Relaxed structures: Mn2PdAl3

In Mn2PdAl3, the spins of the Mn atoms were started parallel, alternating in sign from one plane of Mn to the next, or absent. The atoms, the lattice and the sizes of the moments relaxed in each state.

Mn2PdAl3 (P4/mmm), spins ferromagnetic, relaxed in PBEsol (Quantum ESPRESSO):
{"group": "P4/mmm", "cell": {"a": 2.794, "c": 10.095}, "sites": [["Al", "1d", 0.5, 0.5, 0.5], ["Al", "2h", 0.5, 0.5, 0.1755], ["Mn", "2g", 0, 0, 0.3377], ["Pd", "1a", 0, 0, 0]]}

Mn2PdAl3 (started in P4/mmm), spins alternating (100) planes, relaxed in PBEsol (Quantum ESPRESSO):
{"group": "Pmmm", "cell": {"a": 2.886, "b": 3.125, "c": 8.627}, "sites": [["Al", "1h", 0.5, 0.5, 0.5], ["Al", "2t", 0.5, 0.5, 0.1801], ["Mn", "2q", 0, 0, 0.3423], ["Pd", "1a", 0, 0, 0]]}

Mn2PdAl3 (P4/mmm), spins alternating (110) planes, relaxed in PBEsol (Quantum ESPRESSO):
{"group": "P4/mmm", "cell": {"a": 2.822, "c": 9.979}, "sites": [["Al", "1d", 0.5, 0.5, 0.5], ["Al", "2h", 0.5, 0.5, 0.1738], ["Mn", "2g", 0, 0, 0.3344], ["Pd", "1a", 0, 0, 0]]}

Mn2PdAl3 (P4/mmm), no spin, relaxed in PBEsol (Quantum ESPRESSO):
{"group": "P4/mmm", "cell": {"a": 2.96, "c": 8.649}, "sites": [["Al", "1d", 0.5, 0.5, 0.5], ["Al", "2h", 0.5, 0.5, 0.1864], ["Mn", "2g", 0, 0, 0.3458], ["Pd", "1a", 0, 0, 0]]}
